Relaxed structures: HfTi2S6

In HfTi2S6, every Ti atom was replaced by Zr, Sn or Pt. Each began in the structure of HfTi2S6, and the atoms and the lattice relaxed within its symmetry.

HfTi2S6 (P-31m), relaxed in r2SCAN+D3(BJ) (VASP):
{"group": "P-31m", "cell": {"a": 6.03, "c": 5.747}, "sites": [["Hf", "1a", 0, 0, 0], ["S", "6k", 0, 0.344, 0.2459], ["Ti", "2c", "1/3", "2/3", 0]]}

HfTi2S6 (P-31m), relaxed in rev-vdW-DF2 (VASP):
{"group": "P-31m", "cell": {"a": 6.011, "c": 5.711}, "sites": [["Hf", "1a", 0, 0, 0], ["S", "6k", 0, 0.3445, 0.2508], ["Ti", "2c", "1/3", "2/3", 0]]}

HfTi2S6 (P-31m), relaxed in LDA (SIESTA):
{"group": "P-31m", "cell": {"a": 5.908, "c": 5.508}, "sites": [["Hf", "1a", 0, 0, 0], ["S", "6k", 0, 0.3446, 0.2593], ["Ti", "2c", "1/3", "2/3", 0]]}

HfZr2S6 (P-31m), relaxed in r2SCAN+D3(BJ) (VASP):
{"group": "P-31m", "cell": {"a": 6.327, "c": 5.847}, "sites": [["Hf", "1a", 0, 0, 0], ["S", "6k", 0, 0.33, 0.246], ["Zr", "2c", "1/3", "2/3", 0]]}

HfZr2S6 (P-31m), relaxed in rev-vdW-DF2 (VASP):
{"group": "P-31m", "cell": {"a": 6.305, "c": 5.814}, "sites": [["Hf", "1a", 0, 0, 0], ["S", "6k", 0, 0.3305, 0.2508], ["Zr", "2c", "1/3", "2/3", 0]]}

HfSn2S6 (P-31m), relaxed in r2SCAN+D3(BJ) (VASP):
{"group": "P-31m", "cell": {"a": 6.334, "c": 5.966}, "sites": [["Hf", "1a", 0, 0, 0], ["S", "6k", 0, 0.3331, 0.2438], ["Sn", "2c", "1/3", "2/3", 0]]}

HfPt2S6 (P-31m), unstable to distortion according to a learned potential, relaxed in rev-vdW-DF2 (VASP):
{"group": "P-31m", "cell": {"a": 6.061, "c": 5.879}, "sites": [["Hf", "1a", 0, 0, 0], ["Pt", "2c", "1/3", "2/3", 0], ["S", "6k", 0, 0.3515, 0.238]]}

HfPt2S6 (P-31m), unstable to distortion according to a learned potential, relaxed in LDA (SIESTA):
{"group": "P-31m", "cell": {"a": 5.976, "c": 5.697}, "sites": [["Hf", "1a", 0, 0, 0], ["Pt", "2c", "1/3", "2/3", 0], ["S", "6k", 0, 0.3515, 0.2439]]}

HfZr2S6 (P-31m), held on the lattice of HfTi2S6, relaxed in r2SCAN+D3(BJ) (VASP):
{"group": "P-31m", "cell": {"a": 6.03, "c": 5.747}, "sites": [["Hf", "1a", 0, 0, 0], ["S", "6k", 0, 0.3302, 0.2622], ["Zr", "2c", "1/3", "2/3", 0]]}

HfZr2S6 (P-31m), held on the lattice of HfTi2S6, relaxed in rev-vdW-DF2 (VASP):
{"group": "P-31m", "cell": {"a": 6.011, "c": 5.711}, "sites": [["Hf", "1a", 0, 0, 0], ["S", "6k", 0, 0.3307, 0.2674], ["Zr", "2c", "1/3", "2/3", 0]]}
